Relaxed structures: Ca3ZnAl3Ge2

In Ca3ZnAl3Ge2, one Ge atom in 6 was replaced by Cu or As. All runs used one cell of 27 atoms, in which the atoms and the lattice relaxed.

Ca3ZnAl3Ge2 (P31m), relaxed in r2SCAN:
{"group": "P31m", "cell": {"a": 7.039, "c": 4.363}, "sites": [["Al", "3c", 0, 0.7616, 0.4999], ["Ca", "3c", 0, 0.4187, 0], ["Ge", "2b", "1/3", "2/3", 0.5001], ["Zn", "1a", 0, 0, 0]]}

Ca3ZnAl3Ge2 (P31m), relaxed in PBEsol:
{"group": "P31m", "cell": {"a": 6.984, "c": 4.334}, "sites": [["Al", "3c", 0, 0.7605, 0.4999], ["Ca", "3c", 0, 0.4186, 0], ["Ge", "2b", "1/3", "2/3", 0.5001], ["Zn", "1a", 0, 0, 0.0001]]}

Ca3ZnAl3Ge2 (started in P31m), relaxed in HSE06:
{"group": "P-62m", "cell": {"a": 7.062, "c": 4.39}, "sites": [["Al", "3f", 0, 0.7593, 0], ["Ca", "3g", 0, 0.4198, 0.5], ["Ge", "2c", "1/3", "2/3", 0], ["Zn", "1b", 0, 0, 0.5]]}

Ca3ZnAl3Ge2 (started in P31m), relaxed in HSE12s:
{"group": "P-62m", "cell": {"a": 7.063, "c": 4.406}, "sites": [["Al", "3g", 0, 0.759, 0.5], ["Ca", "3f", 0, 0.4204, 0], ["Ge", "2d", "1/3", "2/3", 0.5], ["Zn", "1a", 0, 0, 0]]}

Cu substituting for Ge in Ca3ZnAl3Ge2 (P31m), 1 in 6, relaxed in r2SCAN:
{"group": "R3", "cell": {"a": 12.201, "c": 13.006}, "sites": [["Al", "9b", 0.1546, 0.7413, 0.1672], ["Al", "9b", 0.1626, 0.7454, 0.4994], ["Al", "9b", 0.1627, 0.7469, 0.8334], ["Ca", "9b", 0.0526, 0.1942, 0.6689], ["Ca", "9b", 0.0532, 0.1928, 0.335], ["Ca", "9b", 0.0541, 0.1948, 0.9961], ["Cu", "3a", 0, 0, 0.8324], ["Ge", "3a", 0, 0, 0.164], ["Ge", "3a", 0, 0, 0.5026], ["Ge", "9b", 0.0007, 0.3374, 0.8334], ["Zn", "9b", 0.0003, 0.6659, 0.0003]]}

Cu substituting for Ge in Ca3ZnAl3Ge2 (P31m), 1 in 6, relaxed in PBEsol:
{"group": "R3", "cell": {"a": 12.106, "c": 12.917}, "sites": [["Al", "9b", 0.1559, 0.7418, 0.1671], ["Al", "9b", 0.1628, 0.7473, 0.8333], ["Al", "9b", 0.1636, 0.7453, 0.4996], ["Ca", "9b", 0.0526, 0.1939, 0.6689], ["Ca", "9b", 0.0535, 0.193, 0.3346], ["Ca", "9b", 0.054, 0.1945, 0.9966], ["Cu", "3a", 0, 0, 0.8327], ["Ge", "3a", 0, 0, 0.1642], ["Ge", "3a", 0, 0, 0.5022], ["Ge", "9b", 0.0036, 0.3333, 0.1668], ["Zn", "9b", 0.0001, 0.666, 0.0002]]}

Cu substituting for Ge in Ca3ZnAl3Ge2 (P31m), 1 in 6, relaxed in HSE06:
{"group": "R3", "cell": {"a": 12.26, "c": 13.078}, "sites": [["Al", "9b", 0.1558, 0.7409, 0.1676], ["Al", "9b", 0.1624, 0.7479, 0.4993], ["Al", "9b", 0.1653, 0.7476, 0.8333], ["Ca", "9b", 0.0523, 0.1948, 0.669], ["Ca", "9b", 0.0525, 0.1922, 0.3352], ["Ca", "9b", 0.0542, 0.1955, 0.9958], ["Cu", "3a", 0, 0, 0.8322], ["Ge", "3a", 0, 0, 0.1631], ["Ge", "3a", 0, 0, 0.5031], ["Ge", "9b", 0.001, 0.3385, 0.8333], ["Zn", "9b", 0.0006, 0.6657, 0.0004]]}

Cu substituting for Ge in Ca3ZnAl3Ge2 (P31m), 1 in 6, relaxed in HSE12s:
{"group": "R3", "cell": {"a": 12.275, "c": 13.114}, "sites": [["Al", "9b", 0.1563, 0.7409, 0.1676], ["Al", "9b", 0.1617, 0.7484, 0.4994], ["Al", "9b", 0.1656, 0.7478, 0.8332], ["Ca", "9b", 0.0521, 0.1949, 0.669], ["Ca", "9b", 0.0523, 0.192, 0.3351], ["Ca", "9b", 0.0541, 0.1956, 0.9958], ["Cu", "3a", 0, 0, 0.8323], ["Ge", "3a", 0, 0, 0.1629], ["Ge", "3a", 0, 0, 0.5032], ["Ge", "9b", 0.0009, 0.3386, 0.8334], ["Zn", "9b", 0.0007, 0.6657, 0.0004]]}

As substituting for Ge in Ca3ZnAl3Ge2 (P31m), 1 in 6, relaxed in r2SCAN:
{"group": "R3", "cell": {"a": 12.239, "c": 13.009}, "sites": [["Al", "9b", 0.1508, 0.7474, 0.5001], ["Al", "9b", 0.1593, 0.7467, 0.8328], ["Al", "9b", 0.1627, 0.7475, 0.1672], ["As", "3a", 0, 0, 0.8338], ["Ca", "9b", 0.0554, 0.1948, 0.9976], ["Ca", "9b", 0.0554, 0.1935, 0.3327], ["Ca", "9b", 0.0559, 0.1947, 0.6697], ["Ge", "3a", 0, 0, 0.1645], ["Ge", "3a", 0, 0, 0.5016], ["Ge", "9b", 0.0024, 0.3339, 0.1666], ["Zn", "9b", 0.0006, 0.6671, 0]]}

As substituting for Ge in Ca3ZnAl3Ge2 (P31m), 1 in 6, relaxed in PBEsol:
{"group": "R3", "cell": {"a": 12.133, "c": 12.932}, "sites": [["Al", "9b", 0.1536, 0.7479, 0.8335], ["Al", "9b", 0.1598, 0.7469, 0.1663], ["Al", "9b", 0.1625, 0.7476, 0.5004], ["As", "3a", 0, 0, 0.167], ["Ca", "9b", 0.0555, 0.1937, 0.6661], ["Ca", "9b", 0.0555, 0.1948, 0.3315], ["Ca", "9b", 0.056, 0.1948, 0.0024], ["Ge", "3a", 0, 0, 0.4982], ["Ge", "3a", 0, 0, 0.8347], ["Ge", "9b", 0.0017, 0.3336, 0.4999], ["Zn", "9b", 0.0005, 0.667, 0.3333]]}

As substituting for Ge in Ca3ZnAl3Ge2 (P31m), 1 in 6, relaxed in HSE06:
{"group": "R3", "cell": {"a": 12.28, "c": 13.083}, "sites": [["Al", "9b", 0.1519, 0.7476, 0.8334], ["Al", "9b", 0.1613, 0.7485, 0.1662], ["Al", "9b", 0.1643, 0.7477, 0.5005], ["As", "3a", 0, 0, 0.1672], ["Ca", "9b", 0.0546, 0.1945, 0.3307], ["Ca", "9b", 0.0551, 0.1944, 0.0032], ["Ca", "9b", 0.0551, 0.1933, 0.666], ["Ge", "3a", 0, 0, 0.4978], ["Ge", "3a", 0, 0, 0.8349], ["Ge", "9b", 0.003, 0.334, 0.4999], ["Zn", "9b", 0.0001, 0.6663, 0]]}

As substituting for Ge in Ca3ZnAl3Ge2 (P31m), 1 in 6, relaxed in HSE12s:
{"group": "R3", "cell": {"a": 12.284, "c": 13.123}, "sites": [["Al", "9b", 0.1523, 0.7478, 0.8334], ["Al", "9b", 0.1615, 0.7485, 0.1662], ["Al", "9b", 0.1644, 0.7479, 0.5005], ["As", "3a", 0, 0, 0.1672], ["Ca", "9b", 0.0542, 0.1942, 0.3307], ["Ca", "9b", 0.0547, 0.1941, 0.0032], ["Ca", "9b", 0.0547, 0.1931, 0.666], ["Ge", "3a", 0, 0, 0.4978], ["Ge", "3a", 0, 0, 0.8349], ["Ge", "9b", 0.0029, 0.334, 0.4999], ["Zn", "9b", 0.0001, 0.6663, 0]]}
